Relaxed structures: Pb4Fe3O8Cl

In Pb4Fe3O8Cl at 3 GPa, every Cl atom was replaced by F, Br or I. Each began in the structure of Pb4Fe3O8Cl, and the atoms and the lattice relaxed at 3 GPa within its symmetry.

Pb4Fe3O8Cl (P4/mmm), at 3 GPa, spin-polarized, relaxed in BEEF-vdW (VASP):
{"group": "P4/mmm", "cell": {"a": 3.941, "c": 15.034}, "sites": [["Cl", "1d", 0.5, 0.5, 0.5], ["Fe", "1c", 0.5, 0.5, 0], ["Fe", "2h", 0.5, 0.5, 0.2543], ["O", "2f", 0, 0.5, 0], ["O", "2h", 0.5, 0.5, 0.1295], ["O", "4i", 0, 0.5, 0.284], ["Pb", "2g", 0, 0, 0.1183], ["Pb", "2g", 0, 0, 0.3787]]}

Pb4Fe3O8F (P4/mmm), at 3 GPa, spin-polarized, relaxed in r2SCAN (VASP):
{"group": "P4/mmm", "cell": {"a": 3.853, "c": 14.972}, "sites": [["F", "1d", 0.5, 0.5, 0.5], ["Fe", "1c", 0.5, 0.5, 0], ["Fe", "2h", 0.5, 0.5, 0.2645], ["O", "2f", 0, 0.5, 0], ["O", "2h", 0.5, 0.5, 0.1404], ["O", "4i", 0, 0.5, 0.2989], ["Pb", "2g", 0, 0, 0.1223], ["Pb", "2g", 0, 0, 0.3924]]}

Pb4Fe3O8F (P4/mmm), at 3 GPa, spin-polarized, relaxed in PBEsol (VASP) (doubtful):
{"group": "P4/mmm", "cell": {"a": 3.818, "c": 14.408}, "sites": [["F", "1d", 0.5, 0.5, 0.5], ["Fe", "1c", 0.5, 0.5, 0], ["Fe", "2h", 0.5, 0.5, 0.2628], ["O", "2f", 0, 0.5, 0], ["O", "2h", 0.5, 0.5, 0.1326], ["O", "4i", 0, 0.5, 0.2908], ["Pb", "2g", 0, 0, 0.1224], ["Pb", "2g", 0, 0, 0.3898]]}

Pb4Fe3O8F (P4/mmm), at 3 GPa, spin-polarized, relaxed in BEEF-vdW (VASP):
{"group": "P4/mmm", "cell": {"a": 3.906, "c": 14.78}, "sites": [["F", "1d", 0.5, 0.5, 0.5], ["Fe", "1c", 0.5, 0.5, 0], ["Fe", "2h", 0.5, 0.5, 0.2604], ["O", "2f", 0, 0.5, 0], ["O", "2h", 0.5, 0.5, 0.133], ["O", "4i", 0, 0.5, 0.2914], ["Pb", "2g", 0, 0, 0.1213], ["Pb", "2g", 0, 0, 0.3882]]}

Pb4Fe3O8Br (P4/mmm), at 3 GPa, spin-polarized, relaxed in r2SCAN (VASP):
{"group": "P4/mmm", "cell": {"a": 3.903, "c": 15.444}, "sites": [["Br", "1d", 0.5, 0.5, 0.5], ["Fe", "1c", 0.5, 0.5, 0], ["Fe", "2h", 0.5, 0.5, 0.2535], ["O", "2f", 0, 0.5, 0], ["O", "2h", 0.5, 0.5, 0.1338], ["O", "4i", 0, 0.5, 0.2858], ["Pb", "2g", 0, 0, 0.1169], ["Pb", "2g", 0, 0, 0.3759]]}

Pb4Fe3O8Br (P4/mmm), at 3 GPa, spin-polarized, relaxed in PBEsol (VASP):
{"group": "P4/mmm", "cell": {"a": 3.87, "c": 14.844}, "sites": [["Br", "1d", 0.5, 0.5, 0.5], ["Fe", "1c", 0.5, 0.5, 0], ["Fe", "2h", 0.5, 0.5, 0.2526], ["O", "2f", 0, 0.5, 0], ["O", "2h", 0.5, 0.5, 0.1275], ["O", "4i", 0, 0.5, 0.28], ["Pb", "2g", 0, 0, 0.1176], ["Pb", "2g", 0, 0, 0.375]]}

Pb4Fe3O8Br (P4/mmm), at 3 GPa, spin-polarized, relaxed in BEEF-vdW (VASP):
{"group": "P4/mmm", "cell": {"a": 3.951, "c": 15.286}, "sites": [["Br", "1d", 0.5, 0.5, 0.5], ["Fe", "1c", 0.5, 0.5, 0], ["Fe", "2h", 0.5, 0.5, 0.2496], ["O", "2f", 0, 0.5, 0], ["O", "2h", 0.5, 0.5, 0.127], ["O", "4i", 0, 0.5, 0.2787], ["Pb", "2g", 0, 0, 0.1162], ["Pb", "2g", 0, 0, 0.3717]]}

Pb4Fe3O8I (P4/mmm), at 3 GPa, spin-polarized, relaxed in r2SCAN (VASP):
{"group": "P4/mmm", "cell": {"a": 3.914, "c": 15.901}, "sites": [["Fe", "1c", 0.5, 0.5, 0], ["Fe", "2h", 0.5, 0.5, 0.246], ["I", "1d", 0.5, 0.5, 0.5], ["O", "2f", 0, 0.5, 0], ["O", "2h", 0.5, 0.5, 0.1297], ["O", "4i", 0, 0.5, 0.2769], ["Pb", "2g", 0, 0, 0.1133], ["Pb", "2g", 0, 0, 0.3642]]}

Pb4Fe3O8I (P4/mmm), at 3 GPa, spin-polarized, relaxed in PBEsol (VASP):
{"group": "P4/mmm", "cell": {"a": 3.879, "c": 15.3}, "sites": [["Fe", "1c", 0.5, 0.5, 0], ["Fe", "2h", 0.5, 0.5, 0.2447], ["I", "1d", 0.5, 0.5, 0.5], ["O", "2f", 0, 0.5, 0], ["O", "2h", 0.5, 0.5, 0.1234], ["O", "4i", 0, 0.5, 0.2711], ["Pb", "2g", 0, 0, 0.1139], ["Pb", "2g", 0, 0, 0.3631]]}

Pb4Fe3O8I (P4/mmm), at 3 GPa, spin-polarized, relaxed in BEEF-vdW (VASP):
{"group": "P4/mmm", "cell": {"a": 3.964, "c": 15.735}, "sites": [["Fe", "1c", 0.5, 0.5, 0], ["Fe", "2h", 0.5, 0.5, 0.2419], ["I", "1d", 0.5, 0.5, 0.5], ["O", "2f", 0, 0.5, 0], ["O", "2h", 0.5, 0.5, 0.123], ["O", "4i", 0, 0.5, 0.2699], ["Pb", "2g", 0, 0, 0.1126], ["Pb", "2g", 0, 0, 0.3601]]}
